Crystal record: MgCd3Se2Te2 (Amm2)

This crystal was built from PbCd3Se2Te2 (Amm2; itself made from CdTe by substitution) by replacing Pb by Mg.

The geometry is from r2SCAN (our DFT code, 500 eV cutoff) under symmetry constraints. Single-point runs followed with the hybrid HSE06 (our DFT code).

Computing times, on virtual CPUs of a shared AMD EPYC server
Method | k-points | One run
r2SCAN (our DFT code) | 6×4×4 | 98 s on 1 CPU
MS0 (VASP) | 6×4×4 | not given
HSE06 (our DFT code) | 3×2×2 | 53 s on 1 CPU
RS-DDH (VASP) | 3×2×2 | not given
One run is the wall time to compute the 8-atom cell from scratch, at fixed geometry with those k-points, plus any analysis of its bands, orbitals and charges, which differs between methods. One run of RS-DDH (VASP) leaves out the run for its permittivity.

An atom moved by 0.9 Å as the cell relaxed, so its bonds may not be those that it was built with. The cell's proportions changed by 25% as it relaxed. Spin-orbit coupling is left out of the properties listed below, though the crystal holds Te. For the thermal conductivity, force constants were fitted to randomly displaced supercells, with k-meshes of their own, for the phonons' Boltzmann equation with three-phonon, four-phonon and isotope scattering. The crystal is perfect, ordered and at its 0 K volume, and conduction and scattering by electrons are left out. With r2SCAN or PBEsol, half of about 90 measured crystals came within a fifth and nine in ten within a factor of 2, not counting the softest and most anharmonic, for which no value is given. A random alloy can conduct several times less than an ordered one, and tens of times less if its masses differ widely. A learned potential lacks long-range dipole forces, and is typically 10 to 25% from DFT.

Method | Band gap (eV) | Formation energy (eV/atom) | Volume per atom (Å³) | Mean lattice thermal conductivity at 300 K (W/(m K))
r2SCAN | 1.28 | −0.797 | 31.42 | 4.12
HSE06 | 1.67 | n/a | n/a | n/a

In r2SCAN the gap is direct; the valence edge is mainly Te p and Se p. Local-orbital PBEsol+D3(BJ) in the program GPAW disagrees on the band gap, giving 0.69 eV. PBEsol in our DFT code disagrees on the band gap, giving 0.74 eV.

At 0 K, r2SCAN finds no imaginary vibration at the zone centre.

data_MgCd3Se2Te2
_symmetry_space_group_name_H-M 'Amm2'
_symmetry_Int_Tables_number 38
_cell_length_a 4.477
_cell_length_b 8.936
_cell_length_c 12.565
_cell_angle_alpha 90
_cell_angle_beta 90
_cell_angle_gamma 90
loop_
_atom_site_label
_atom_site_fract_x
_atom_site_fract_y
_atom_site_fract_z
Se1 0 0.246 0.1226
Cd1 0.5 0.2524 0.2409
Cd2 0 0 0.5088
Te1 0.5 0 0.3743
Te2 0.5 0 0.8789
Mg1 0 0 0.011